Relaxed structures: Sr2ZnSb2

In Sr2ZnSb2, every Zn atom was replaced by Cd, Sn or Pb. Each began in the structure of Sr2ZnSb2, and the atoms and the lattice relaxed within its symmetry.

Sr2ZnSb2 (Cmc21), relaxed in vdW-DF-cx (SIESTA):
{"group": "Cmc2_1", "cell": {"a": 4.678, "b": 17.469, "c": 7.698}, "sites": [["Sb", "4a", 0, 0.1661, 0.2627], ["Sb", "4a", 0, 0.4322, 0.2154], ["Sr", "4a", 0, 0.0238, 0.001], ["Sr", "4a", 0, 0.2066, 0.6849], ["Zn", "4a", 0, 0.411, 0.8462]]}

Sr2CdSb2 (Cmc21), relaxed in PBEsol (VASP):
{"group": "Cmc2_1", "cell": {"a": 4.74, "b": 17.722, "c": 7.779}, "sites": [["Cd", "4a", 0, 0.4067, 0.6529], ["Sb", "4a", 0, 0.1732, 0.2467], ["Sb", "4a", 0, 0.4327, 0.277], ["Sr", "4a", 0, 0.0259, 0.4915], ["Sr", "4a", 0, 0.2031, 0.8216]]}

Sr2CdSb2 (Cmc21), relaxed in vdW-DF-cx (SIESTA):
{"group": "Cmc2_1", "cell": {"a": 4.781, "b": 17.926, "c": 7.667}, "sites": [["Cd", "4a", 0, 0.4057, 0.6556], ["Sb", "4a", 0, 0.1739, 0.2562], ["Sb", "4a", 0, 0.4315, 0.2718], ["Sr", "4a", 0, 0.0233, 0.4895], ["Sr", "4a", 0, 0.2022, 0.8166]]}

Sr2SnSb2 (Cmc21), relaxed in r2SCAN (VASP):
{"group": "Cmc2_1", "cell": {"a": 4.52, "b": 21.714, "c": 7.113}, "sites": [["Sb", "4a", 0, 0.1902, 0.2279], ["Sb", "4a", 0, 0.4225, 0.2106], ["Sn", "4a", 0, 0.3908, 0.8185], ["Sr", "4a", 0, 0.0357, 0.0352], ["Sr", "4a", 0, 0.1929, 0.718]]}

Sr2SnSb2 (Cmc21), relaxed in vdW-DF-cx (SIESTA):
{"group": "Cmc2_1", "cell": {"a": 4.553, "b": 21.35, "c": 7.01}, "sites": [["Sb", "4a", 0, 0.1912, 0.2211], ["Sb", "4a", 0, 0.4221, 0.2206], ["Sn", "4a", 0, 0.3923, 0.8148], ["Sr", "4a", 0, 0.0335, 0.0376], ["Sr", "4a", 0, 0.1932, 0.7162]]}

Sr2PbSb2 (Cmc21), relaxed in r2SCAN (VASP):
{"group": "Cmc2_1", "cell": {"a": 4.68, "b": 21.209, "c": 7.212}, "sites": [["Pb", "4a", 0, 0.3938, 0.816], ["Sb", "4a", 0, 0.1911, 0.2254], ["Sb", "4a", 0, 0.4254, 0.2212], ["Sr", "4a", 0, 0.0347, 0.032], ["Sr", "4a", 0, 0.1934, 0.7157]]}

Sr2PbSb2 (Cmc21), relaxed in vdW-DF-cx (SIESTA):
{"group": "Cmc2_1", "cell": {"a": 4.723, "b": 20.775, "c": 7.097}, "sites": [["Pb", "4a", 0, 0.3951, 0.6874], ["Sb", "4a", 0, 0.1918, 0.2824], ["Sb", "4a", 0, 0.4243, 0.2679], ["Sr", "4a", 0, 0.0316, 0.4656], ["Sr", "4a", 0, 0.1938, 0.7865]]}

Sr2SnSb2 (Cmc21), held on the lattice of Sr2ZnSb2, relaxed in PBEsol (VASP):
{"group": "Cmc2_1", "cell": {"a": 4.629, "b": 17.28, "c": 7.791}, "sites": [["Sb", "4a", 0, 0.1887, 0.1677], ["Sb", "4a", 0, 0.4528, 0.2517], ["Sn", "4a", 0, 0.3777, 0.8635], ["Sr", "4a", 0, 0.0214, 0.0217], ["Sr", "4a", 0, 0.1857, 0.7057]]}

Sr2SnSb2 (Cmc21), held on the lattice of Sr2ZnSb2, relaxed in r2SCAN (VASP):
{"group": "Cmc2_1", "cell": {"a": 4.66, "b": 17.504, "c": 7.948}, "sites": [["Sb", "4a", 0, 0.1869, 0.1646], ["Sb", "4a", 0, 0.4543, 0.2518], ["Sn", "4a", 0, 0.3786, 0.8598], ["Sr", "4a", 0, 0.02, 0.0197], ["Sr", "4a", 0, 0.186, 0.7145]]}

Sr2SnSb2 (Cmc21), held on the lattice of Sr2ZnSb2, relaxed in vdW-DF-cx (SIESTA):
{"group": "Cmc2_1", "cell": {"a": 4.678, "b": 17.469, "c": 7.699}, "sites": [["Sb", "4a", 0, 0.1916, 0.1599], ["Sb", "4a", 0, 0.4504, 0.2569], ["Sn", "4a", 0, 0.3773, 0.863], ["Sr", "4a", 0, 0.0226, 0.0287], ["Sr", "4a", 0, 0.1852, 0.7017]]}
